Relaxed structures: BaPt4As6

The amount of Si in BaPt4As6 was varied, by putting it in place of one As atom (site 1 of 3) in cells of 44 and 22 atoms. In each cell the atoms and the lattice relaxed.

BaPt4As6 (C2/c), relaxed in r2SCAN (our DFT code):
{"group": "C2/c", "cell": {"a": 8.751, "b": 8.385, "c": 12.068, "beta": 90.71}, "sites": [["As", "8f", 0.1143, 0.4789, 0.6916], ["As", "8f", 0.1318, 0.2462, 0.9458], ["As", "8f", 0.2494, 0.3722, 0.4446], ["Ba", "4e", 0, 0.1028, 0.25], ["Pt", "4a", 0, 0, 0], ["Pt", "4b", 0, 0.5, 0], ["Pt", "8f", 0.2142, 0.2072, 0.7503]]}

BaPt4As6 (C2/c), relaxed in PBEsol (our DFT code):
{"group": "C2/c", "cell": {"a": 8.691, "b": 8.339, "c": 11.996, "beta": 90.82}, "sites": [["As", "8f", 0.1154, 0.4784, 0.6913], ["As", "8f", 0.1308, 0.2465, 0.9452], ["As", "8f", 0.2495, 0.3735, 0.4446], ["Ba", "4e", 0, 0.1039, 0.25], ["Pt", "4a", 0, 0, 0], ["Pt", "4b", 0, 0.5, 0], ["Pt", "8f", 0.213, 0.2064, 0.7503]]}

BaPt4As6 (C2/c), relaxed in optB86b-vdW (VASP):
{"group": "C2/c", "cell": {"a": 8.774, "b": 8.422, "c": 12.108, "beta": 90.81}, "sites": [["As", "8f", 0.1156, 0.4788, 0.6912], ["As", "8f", 0.1305, 0.2464, 0.9454], ["As", "8f", 0.2494, 0.3735, 0.4444], ["Ba", "4e", 0, 0.1045, 0.25], ["Pt", "4a", 0, 0, 0], ["Pt", "4b", 0, 0.5, 0], ["Pt", "8f", 0.2124, 0.2065, 0.7504]]}

Si substituting for As (site 1 of 3) in BaPt4As6 (C2/c), 4.17% Si, relaxed in r2SCAN (our DFT code):
44
Lattice="-0.0078 8.3778 -0.0088 8.7439 -0.0081 0.0074 -4.2271 -4.1723 -12.0589" pbc="T T T"
Pt 0.125 0.012 -12.051
Pt 4.494 0.013 -12.054
As -1.039 -2.047 -11.408
As 2.31 -1.053 -11.388
As 3.335 2.139 -11.401
As -2.064 3.125 -11.419
As -3.27 0.197 -9.754
As 1.091 4.387 -9.755
Pt -1.779 -1.718 -9.052
Pt -2.399 2.472 -9.06
Ba 4.465 5.055 -9.053
Pt 1.977 -1.72 -9.033
Ba 0.098 0.873 -9.039
Pt 2.589 2.475 -9.042
As 3.468 0.196 -8.324
As -0.916 4.387 -8.343
As 1.243 -2.056 -6.671
As -2.099 -1.06 -6.692
As 5.627 2.131 -6.681
As 2.271 3.14 -6.682
Pt 0.085 0.013 -6.029
Pt 4.451 0.013 -6.01
Pt 0.094 4.209 -5.986
Pt 4.462 4.191 -6.039
As -1.06 2.08 -5.365
As 3.29 6.243 -5.388
As 2.246 1.099 -5.349
As 6.628 5.261 -5.35
As 5.411 -0.178 -3.702
Si 1.051 4.012 -3.746
Pt 2.552 5.831 -3.058
Ba 0.062 -0.919 -3.024
Pt 6.947 1.708 -3.016
Pt 1.843 1.78 -3.017
Ba 4.421 3.268 -3.005
Pt 6.238 5.912 -3.002
As 3.392 -0.164 -2.303
As 7.815 4.027 -2.346
As 6.566 1.069 -0.662
As 1.133 2.073 -0.666
As 2.181 5.233 -0.693
As 5.511 6.246 -0.65
Pt 4.367 0.007 -0.004
Pt 8.735 -0.009 0.002

Si substituting for As (site 1 of 3) in BaPt4As6 (C2/c), 4.17% Si, relaxed in PBEsol (our DFT code):
44
Lattice="-0.007 8.3313 -0.0103 8.6807 -0.0073 -0.0023 -4.1836 -4.1472 -11.9841" pbc="T T T"
Pt 0.136 0.011 -11.981
Pt 4.473 0.016 -11.989
As -1.013 -2.039 -11.333
As 2.305 -1.036 -11.324
As 3.33 2.126 -11.331
As -2.036 3.118 -11.35
As -3.226 0.2 -9.698
As 1.104 4.367 -9.705
Pt -1.747 -1.703 -8.995
Pt 1.964 -1.704 -8.983
Ba 0.108 0.877 -8.99
Pt -2.379 2.465 -9.005
Pt 2.59 2.468 -8.993
Ba 4.443 5.036 -9.008
As 3.443 0.201 -8.275
As -0.908 4.367 -8.285
As -2.077 -1.04 -6.651
As 5.588 2.12 -6.655
As 1.235 -2.043 -6.641
As 2.262 3.137 -6.648
Pt 0.092 0.017 -5.998
Pt 4.426 0.019 -5.98
Pt 0.098 4.191 -5.955
Pt 4.438 4.172 -6.011
As 3.285 6.217 -5.355
As 2.237 1.085 -5.322
As -1.034 2.075 -5.326
As 6.586 5.227 -5.325
As 5.387 -0.173 -3.689
Si 1.063 3.992 -3.732
Ba 0.062 -0.936 -3.016
Pt 6.922 1.695 -3.005
Pt 1.815 1.757 -3
Ba 4.392 3.234 -2.997
Pt 2.56 5.802 -3.04
Pt 6.175 5.874 -2.991
As 3.353 -0.165 -2.292
As 7.755 4.006 -2.341
As 6.52 1.053 -0.668
As 1.114 2.063 -0.668
As 2.165 5.193 -0.693
As 5.459 6.213 -0.659
Pt 4.334 0.007 -0.01
Pt 8.664 8.32 -0.019

Si substituting for As (site 1 of 3) in BaPt4As6 (C2/c), 8.33% Si, relaxed in r2SCAN (our DFT code):
22
Lattice="4.3812 -4.1867 0.0124 4.3695 4.1746 -0.0079 -0.1451 -0.029 12.052" pbc="T T T"
Pt 8.725 -0.016 0.007
As 2.161 -1.07 0.65
As 3.177 2.121 0.655
As 5.32 0.186 2.313
Ba 4.33 -3.323 3.021
Pt 1.833 -1.728 3.012
Pt 6.822 -1.729 3.023
As 3.318 0.195 3.733
As 6.52 -1.065 5.389
As 5.495 2.111 5.375
Pt -0.038 -0.006 6.018
Pt 4.338 0.004 6.091
As 3.186 -2.143 6.694
As 2.111 1.075 6.714
Si 5.29 -0.213 8.328
Pt 6.814 1.587 9
Ba 4.3 3.186 9.027
Pt 6.049 -2.444 9.054
As 3.313 -0.191 9.708
As 5.355 -2.154 11.403
As 6.415 1.005 11.366
Pt 4.208 -0.025 12.053

Si substituting for As (site 1 of 3) in BaPt4As6 (C2/c), 8.33% Si, relaxed in PBEsol (our DFT code):
22
Lattice="4.3526 -4.1614 0.0067 4.341 4.1493 -0.017 -0.1644 -0.0339 11.9762" pbc="T T T"
Pt 8.665 -0.019 -0.008
As 2.144 -1.054 0.643
As 3.159 2.104 0.653
As 5.29 0.189 2.286
Ba 4.298 -3.299 2.994
Pt 1.811 -1.711 2.991
Pt 6.78 -1.712 2.996
As 3.284 0.2 3.712
As 6.468 -1.045 5.346
As 5.447 2.098 5.324
Pt -0.046 -0.004 5.979
Pt 4.298 0.009 6.043
As 3.168 -2.124 6.656
As 2.089 1.058 6.667
Si 5.256 -0.221 8.265
Pt 6.776 1.573 8.936
Pt 5.978 -2.451 8.99
Ba 4.253 3.137 8.955
As 3.262 -0.201 9.638
As 5.287 -2.146 11.318
As 6.351 0.982 11.28
Pt 4.156 -0.03 11.968

Si substituting for As (site 1 of 3) in BaPt4As6 (C2/c), 8.33% Si, relaxed in optB86b-vdW (VASP):
22
Lattice="4.3917 -4.2037 0.0046 4.3801 4.1916 -0.0165 -0.1682 -0.0302 12.0868" pbc="T T T"
Pt 8.741 -0.017 -0.01
As 2.163 -1.064 0.649
As 3.19 2.126 0.655
As 5.337 0.185 2.304
Ba 4.335 -3.326 3.021
Pt 1.819 -1.73 3.017
Pt 6.848 -1.731 3.02
As 3.311 0.195 3.749
As 6.529 -1.057 5.39
As 5.493 2.119 5.375
Pt -0.044 -0.005 6.036
Pt 4.341 0.007 6.105
As 3.198 -2.149 6.714
As 2.11 1.071 6.734
Si 5.3 -0.214 8.34
Pt 6.83 1.586 9.014
Ba 4.292 3.182 9.046
Pt 6.027 -2.458 9.068
As 3.29 -0.195 9.723
As 5.33 -2.163 11.42
As 6.402 0.997 11.382
Pt 4.189 -0.027 12.076
